Relaxed structures: TiAl5

In TiAl5, one Al atom in 30 (site 1 of 3) was replaced by Ga, Ge or In. All runs used one cell of 36 atoms, in which the atoms and the lattice relaxed.

TiAl5 (C2/m), relaxed in HSE12s:
{"group": "C2/m", "cell": {"a": 5.03, "b": 8.545, "c": 4.846, "beta": 111.58}, "sites": [["Al", "2d", 0, 0.5, 0.5], ["Al", "4g", 0, 0.3347, 0], ["Al", "4h", 0, 0.1612, 0.5], ["Ti", "2a", 0, 0, 0]]}

TiAl5 (C2/m), relaxed in HSE06:
{"group": "C2/m", "cell": {"a": 5.045, "b": 8.533, "c": 4.852, "beta": 111.69}, "sites": [["Al", "2d", 0, 0.5, 0.5], ["Al", "4g", 0, 0.3349, 0], ["Al", "4h", 0, 0.1613, 0.5], ["Ti", "2a", 0, 0, 0]]}

Ga substituting for Al (site 1 of 3) in TiAl5 (C2/m), 1 in 30, relaxed in r2SCAN:
36
Lattice="0 8.4809 0 -7.5284 4.2404 0.0662 -0.9173 -4.2404 9.0368" pbc="T T T"
Ga -5.019 2.904 0.044
Al -0.039 5.618 0.007
Al -5.019 5.685 0.044
Al -2.516 7.077 0.025
Ti -5.019 8.55 0.044
Ti -7.51 12.704 0.068
Al -0.847 1.389 2.263
Al -3.374 2.824 2.279
Al -0.869 4.23 2.267
Al -5.874 4.255 2.317
Al -3.363 5.623 2.288
Al -5.873 7.104 2.305
Al -0.857 7.093 2.269
Al -3.367 8.48 2.285
Al -5.901 9.879 2.317
Ti -1.713 -0.005 4.529
Al -4.232 1.392 4.546
Al -1.713 2.827 4.529
Ti -4.216 4.227 4.544
Al -1.713 5.632 4.529
Al -4.224 7.08 4.549
Al -6.731 2.839 4.576
Al -6.723 5.632 4.579
Ti -6.739 8.467 4.581
Al -2.57 -1.388 6.79
Al -5.081 0.014 6.808
Al -7.592 1.382 6.837
Al -2.58 1.389 6.796
Al -5.082 2.863 6.82
Al -7.589 4.239 6.84
Al -2.558 4.23 6.792
Al -5.055 5.638 6.808
Al -7.581 7.064 6.846
Ti -3.445 -0.017 9.057
Al -8.439 2.837 9.1
Al -3.388 5.618 9.052

Ga substituting for Al (site 1 of 3) in TiAl5 (C2/m), 1 in 30, relaxed in PBEsol:
36
Lattice="0 8.5114 0 -7.529 4.2557 0.0523 -0.9009 -4.2557 9.0183" pbc="T T T"
Ga -5.019 2.902 0.035
Al -0.031 5.648 0.007
Al -5.019 5.705 0.035
Al -2.514 7.103 0.021
Ti -5.019 8.578 0.035
Ti -7.511 12.754 0.054
Al -0.844 1.383 2.257
Al -3.37 2.846 2.268
Al -0.864 4.246 2.261
Al -5.869 4.268 2.299
Al -3.36 5.632 2.278
Al -5.869 7.14 2.289
Al -0.851 7.13 2.262
Al -3.363 8.511 2.274
Al -5.895 9.903 2.302
Ti -1.705 -0.006 4.518
Al -4.223 1.399 4.531
Al -1.705 2.834 4.518
Ti -4.209 4.24 4.527
Al -1.705 5.654 4.518
Al -4.216 7.1 4.532
Al -6.724 2.845 4.556
Al -6.716 5.655 4.557
Ti -6.731 8.496 4.561
Al -2.559 -1.382 6.774
Al -5.071 0.012 6.789
Al -7.58 1.376 6.81
Al -2.567 1.383 6.779
Al -5.07 2.884 6.799
Al -2.547 4.246 6.775
Al -7.577 4.256 6.814
Al -5.044 5.647 6.786
Al -7.569 7.102 6.82
Ti -3.428 -0.013 9.034
Al -3.38 5.648 9.029
Al -8.425 2.847 9.067

Ga substituting for Al (site 1 of 3) in TiAl5 (C2/m), 1 in 30, relaxed in HSE12s:
36
Lattice="0 8.5487 0 -7.5467 4.2744 0.0868 -0.9444 -4.2744 9.0236" pbc="T T T"
Ti -2.528 4.265 0.03
Al -0.024 5.674 0.006
Al -2.523 7.131 0.031
Ga -5.031 2.924 0.058
Al -5.031 5.726 0.058
Ti -5.031 8.599 0.058
Ti -7.535 12.814 0.086
Al -0.86 1.375 2.26
Al -3.387 2.874 2.288
Al -5.899 4.288 2.331
Al -0.874 4.264 2.266
Al -3.378 5.643 2.295
Al -5.893 7.181 2.32
Al -0.865 7.174 2.265
Al -3.382 8.549 2.291
Al -5.918 9.928 2.329
Ti -1.73 -0.007 4.526
Al -4.252 1.411 4.55
Al -1.73 2.844 4.526
Ti -4.24 4.263 4.548
Al -1.73 5.68 4.526
Al -6.759 2.858 4.585
Al -6.755 5.685 4.59
Al -4.247 7.133 4.554
Ti -6.767 8.537 4.591
Al -2.595 -1.374 6.787
Al -5.108 0.014 6.808
Al -7.629 1.369 6.845
Al -2.6 1.375 6.793
Al -5.113 2.907 6.82
Al -7.625 4.275 6.848
Al -2.586 4.264 6.787
Al -5.089 5.654 6.811
Al -7.619 7.149 6.851
Al -3.436 5.674 9.047
Al -8.484 2.856 9.108

Ga substituting for Al (site 1 of 3) in TiAl5 (C2/m), 1 in 30, relaxed in HSE06:
36
Lattice="0 8.5311 0 -7.5718 4.2655 0.0919 -0.9535 -4.2655 9.0316" pbc="T T T"
Ti -2.538 4.252 0.03
Al -0.029 5.655 0.007
Al -2.531 7.116 0.034
Ga -5.048 2.932 0.061
Al -5.048 5.72 0.061
Ti -5.048 8.593 0.061
Ti -7.558 12.784 0.092
Al -0.863 1.373 2.263
Al -3.403 2.864 2.29
Al -5.919 4.281 2.338
Al -0.881 4.253 2.268
Al -3.389 5.63 2.3
Al -5.913 7.167 2.325
Al -0.869 7.159 2.269
Al -3.395 8.531 2.295
Al -5.943 9.911 2.334
Ti -1.739 -0.009 4.531
Al -1.739 2.837 4.531
Al -1.739 5.664 4.531
Al -4.27 1.406 4.554
Al -6.785 2.856 4.593
Ti -4.256 4.254 4.555
Al -6.779 5.671 4.6
Al -4.265 7.122 4.561
Ti -6.793 8.52 4.599
Al -2.608 -1.372 6.793
Al -5.13 0.015 6.816
Al -2.615 1.373 6.799
Al -5.136 2.901 6.829
Al -2.597 4.253 6.794
Al -5.107 5.645 6.82
Al -7.661 1.365 6.855
Al -7.655 4.265 6.859
Al -7.646 7.13 6.864
Al -8.518 2.85 9.12
Al -3.448 5.655 9.055

Ge substituting for Al (site 1 of 3) in TiAl5 (C2/m), 1 in 30, relaxed in r2SCAN:
36
Lattice="0 8.5372 0 -7.4871 4.2686 0.0536 -0.8974 -4.2686 9.0306" pbc="T T T"
Ge -4.991 2.92 0.036
Ti -2.56 4.252 0.02
Al -0.078 5.653 0.01
Al -4.991 5.797 0.036
Al -2.498 7.137 0.021
Ti -4.991 8.669 0.036
Al -0.819 1.384 2.262
Al -3.352 2.822 2.274
Al -5.821 4.286 2.302
Al -0.883 4.251 2.268
Al -3.348 5.665 2.284
Al -0.84 7.145 2.266
Al -5.842 7.175 2.286
Al -3.343 8.538 2.277
Al -5.883 9.939 2.317
Ti -1.697 -0.013 4.524
Al -4.213 1.387 4.541
Al -1.697 2.821 4.524
Ti -4.176 4.231 4.528
Al -1.697 5.673 4.524
Al -4.198 7.109 4.535
Al -6.682 2.84 4.567
Al -6.667 5.656 4.561
Ti -6.704 8.499 4.574
Al -2.553 -1.393 6.782
Al -5.059 0.017 6.8
Al -7.532 1.397 6.818
Al -2.574 1.384 6.786
Al -5.038 2.907 6.816
Al -7.537 4.27 6.825
Al -2.51 4.251 6.78
Al -4.997 5.67 6.785
Al -7.529 7.091 6.828
Al -3.315 -2.884 9.038
Ti -8.321 -0.016 9.082
Al -8.382 2.869 9.082

Ge substituting for Al (site 1 of 3) in TiAl5 (C2/m), 1 in 30, relaxed in PBEsol:
36
Lattice="0 8.566 0 -7.4895 4.283 0.0413 -0.883 -4.283 9.0109" pbc="T T T"
Ge -4.993 2.916 0.028
Ti -2.56 4.27 0.018
Al -0.066 5.682 0.01
Al -4.993 5.812 0.028
Al -2.497 7.161 0.017
Ti -4.993 8.694 0.028
Al -0.816 1.376 2.254
Al -3.349 2.845 2.264
Al -5.817 4.298 2.284
Al -0.879 4.266 2.262
Al -3.346 5.673 2.274
Al -5.84 7.211 2.271
Al -0.834 7.181 2.258
Al -3.341 8.569 2.267
Al -5.88 9.963 2.303
Ti -1.69 -0.014 4.512
Al -4.206 1.394 4.527
Al -6.678 2.847 4.547
Al -1.69 2.826 4.512
Ti -4.169 4.244 4.512
Al -6.663 5.677 4.539
Al -1.69 5.695 4.512
Al -4.191 7.13 4.519
Ti -6.7 8.527 4.554
Al -2.545 -1.385 6.767
Al -5.052 0.015 6.782
Al -7.523 1.39 6.791
Al -2.563 1.376 6.771
Al -5.028 2.928 6.795
Al -7.528 4.286 6.799
Al -2.501 4.266 6.762
Al -4.989 5.68 6.763
Al -7.52 7.128 6.802
Al -3.313 -2.884 9.015
Al -0.883 -1.405 9.007
Ti -8.309 -0.013 9.048

Ge substituting for Al (site 1 of 3) in TiAl5 (C2/m), 1 in 30, relaxed in HSE12s:
36
Lattice="0 8.5846 0 -7.51 4.2923 0.0773 -0.9288 -4.2923 9.0201" pbc="T T T"
Ti -2.571 4.275 0.029
Al -0.07 5.689 0.01
Al -2.502 7.174 0.029
Ge -5.007 2.92 0.052
Al -5.007 5.833 0.052
Ti -5.007 8.708 0.052
Al -0.826 1.363 2.26
Al -3.371 2.863 2.283
Al -5.841 4.309 2.315
Al -0.899 4.273 2.269
Al -3.366 5.678 2.294
Al -5.871 7.242 2.302
Al -0.846 7.204 2.267
Al -3.359 8.589 2.286
Al -5.911 9.97 2.326
Ti -1.716 -0.016 4.523
Al -4.239 1.401 4.546
Al -1.716 2.825 4.523
Ti -4.2 4.261 4.537
Al -1.716 5.712 4.523
Al -4.233 7.15 4.543
Al -6.709 2.858 4.581
Al -6.703 5.694 4.577
Ti -6.742 8.554 4.586
Al -2.586 -1.38 6.779
Al -5.101 0.017 6.808
Al -7.576 1.385 6.829
Al -2.606 1.363 6.786
Al -5.071 2.949 6.821
Al -7.583 4.296 6.837
Al -2.533 4.273 6.776
Al -5.031 5.678 6.797
Al -7.571 7.155 6.84
Al -3.362 -2.896 9.036
Al -0.93 -1.411 9.017
Ti -8.372 -0.017 9.094

Ge substituting for Al (site 1 of 3) in TiAl5 (C2/m), 1 in 30, relaxed in HSE06:
36
Lattice="0 8.5973 0 -7.5196 4.2986 0.0771 -0.9298 -4.2986 9.0193" pbc="T T T"
Ti -2.574 4.285 0.029
Al -0.069 5.7 0.01
Al -2.505 7.187 0.029
Ge -5.013 2.928 0.051
Al -5.013 5.844 0.051
Ti -5.013 8.725 0.051
Al -0.827 1.365 2.261
Al -3.377 2.866 2.282
Al -5.849 4.316 2.315
Al -0.9 4.279 2.27
Al -3.37 5.685 2.294
Al -0.846 7.217 2.266
Al -5.878 7.254 2.302
Al -3.364 8.601 2.286
Al -5.92 9.983 2.327
Ti -1.718 -0.019 4.523
Al -4.246 1.401 4.546
Al -1.718 2.826 4.523
Ti -4.205 4.264 4.536
Al -1.718 5.718 4.523
Al -4.237 7.158 4.542
Al -6.719 2.859 4.581
Al -6.71 5.7 4.577
Ti -6.751 8.563 4.586
Al -2.59 -1.381 6.779
Al -5.107 0.017 6.808
Al -7.586 1.386 6.828
Al -2.61 1.365 6.784
Al -5.078 2.955 6.82
Al -7.592 4.303 6.836
Al -2.536 4.279 6.775
Al -5.036 5.685 6.795
Al -7.579 7.165 6.84
Al -3.367 -2.897 9.035
Al -0.931 -1.411 9.016
Ti -8.382 -0.014 9.093

In substituting for Al (site 1 of 3) in TiAl5 (C2/m), 1 in 30, relaxed in r2SCAN:
36
Lattice="0 8.5391 0 -7.5618 4.2695 0.0588 -0.9118 -4.2695 9.0639" pbc="T T T"
In -5.041 2.885 0.039
Ti -2.489 4.279 0.02
Al -5.041 5.741 0.039
Al -0.046 5.654 0.005
Ti -5.041 8.529 0.039
Ti -0.031 8.548 0
Al -7.558 7.129 0.061
Al -0.859 1.408 2.275
Al -3.328 2.865 2.331
Al -0.848 4.267 2.281
Al -3.377 5.655 2.287
Al -5.898 7.138 2.321
Al -0.865 7.144 2.27
Al -3.378 8.541 2.286
Al -5.948 4.301 2.363
Al -5.921 9.898 2.355
Ti -1.716 0.005 4.542
Al -4.233 1.415 4.547
Al -1.716 2.868 4.542
Ti -4.239 4.26 4.546
Al -1.716 5.679 4.542
Al -6.769 2.854 4.591
Al -6.762 5.685 4.595
Al -4.225 7.123 4.552
Ti -6.755 8.53 4.596
Al -2.567 -1.395 6.813
Al -5.046 0.031 6.779
Al -2.573 1.408 6.808
Al -5.096 2.868 6.821
Al -2.584 4.267 6.803
Al -5.073 5.629 6.788
Al -7.666 7.134 6.811
Al -7.617 1.386 6.856
Al -7.616 4.271 6.856
Al -3.437 2.859 9.081
Al -3.386 5.654 9.078

In substituting for Al (site 1 of 3) in TiAl5 (C2/m), 1 in 30, relaxed in PBEsol:
36
Lattice="0 8.5701 0 -7.5635 4.285 0.0469 -0.898 -4.285 9.0392" pbc="T T T"
In -5.042 2.886 0.031
Ti -2.493 4.299 0.016
Al -0.043 5.679 0.005
Al -5.042 5.761 0.031
Ti -5.042 8.556 0.031
Ti -0.029 8.584 0
Al -7.562 7.153 0.05
Al -0.856 1.401 2.269
Al -3.325 2.89 2.319
Al -5.938 4.316 2.344
Al -0.845 4.284 2.273
Al -3.374 5.669 2.276
Al -5.898 7.171 2.307
Al -0.858 7.182 2.263
Al -3.376 8.57 2.275
Al -5.917 9.921 2.336
Ti -1.71 0.001 4.527
Al -4.226 1.422 4.527
Al -1.71 2.872 4.527
Ti -4.231 4.275 4.529
Al -1.71 5.706 4.527
Al -4.222 7.148 4.536
Al -6.76 2.863 4.566
Al -6.757 5.707 4.574
Ti -6.752 8.56 4.573
Al -2.561 -1.389 6.792
Al -5.045 0.031 6.758
Al -7.608 1.384 6.826
Al -2.563 1.401 6.785
Al -5.085 2.886 6.795
Al -7.607 4.285 6.827
Al -2.574 4.284 6.782
Al -5.066 5.636 6.766
Al -7.657 7.175 6.783
Al -3.421 2.868 9.052
Al -3.376 5.679 9.05

In substituting for Al (site 1 of 3) in TiAl5 (C2/m), 1 in 30, relaxed in HSE12s:
36
Lattice="0 8.6131 0 -7.5779 4.3066 0.0816 -0.9412 -4.3066 9.046" pbc="T T T"
Ti -2.492 4.321 0.026
Al -0.04 5.709 0.005
Ti -0.034 8.627 0.001
In -5.052 2.9 0.054
Al -5.052 5.789 0.054
Al -7.574 7.186 0.083
Ti -5.052 8.591 0.054
Al -0.873 1.396 2.274
Al -3.341 2.922 2.338
Al -0.856 4.306 2.277
Al -3.39 5.68 2.291
Al -5.918 7.216 2.334
Al -0.874 7.235 2.266
Al -3.394 8.615 2.293
Al -5.966 4.339 2.374
Al -5.941 9.949 2.362
Ti -1.734 0.004 4.537
Al -4.255 1.438 4.548
Al -1.734 2.893 4.537
Al -1.734 5.733 4.537
Al -6.797 2.872 4.596
Ti -4.263 4.3 4.552
Al -6.79 5.744 4.607
Al -4.248 7.178 4.559
Ti -6.782 8.607 4.603
Al -2.593 -1.379 6.807
Al -5.079 0.033 6.78
Al -2.594 1.396 6.799
Al -5.127 2.91 6.821
Al -2.611 4.306 6.796
Al -5.104 5.642 6.793
Al -7.704 7.228 6.816
Al -7.655 1.374 6.864
Al -7.651 4.308 6.862
Al -3.471 2.88 9.071
Al -3.428 5.709 9.068

In substituting for Al (site 1 of 3) in TiAl5 (C2/m), 1 in 30, relaxed in HSE06:
36
Lattice="0 8.6047 0 -7.5988 4.3024 0.0851 -0.9479 -4.3024 9.0497" pbc="T T T"
Ti -2.5 4.315 0.028
Al -0.042 5.7 0.006
Ti -0.033 8.617 0.001
In -5.066 2.904 0.057
Al -5.066 5.786 0.057
Al -7.595 7.18 0.086
Ti -5.066 8.587 0.057
Al -0.876 1.395 2.275
Al -3.352 2.916 2.34
Al -0.859 4.301 2.279
Al -3.399 5.674 2.294
Al -5.935 7.209 2.338
Al -0.878 7.228 2.268
Al -3.405 8.606 2.295
Al -5.985 4.335 2.379
Al -5.959 9.94 2.366
Ti -1.74 0.004 4.539
Al -1.74 2.891 4.539
Al -1.74 5.726 4.539
Al -4.269 1.435 4.551
Al -6.819 2.872 4.6
Ti -4.277 4.296 4.555
Al -6.811 5.737 4.612
Al -4.261 7.174 4.563
Ti -6.803 8.598 4.608
Al -2.603 -1.377 6.81
Al -5.095 0.032 6.784
Al -2.604 1.395 6.803
Al -5.144 2.906 6.825
Al -2.621 4.301 6.799
Al -5.12 5.638 6.797
Al -7.728 7.219 6.823
Al -7.68 1.371 6.869
Al -7.675 4.304 6.868
Al -3.484 2.878 9.077
Al -3.439 5.7 9.072
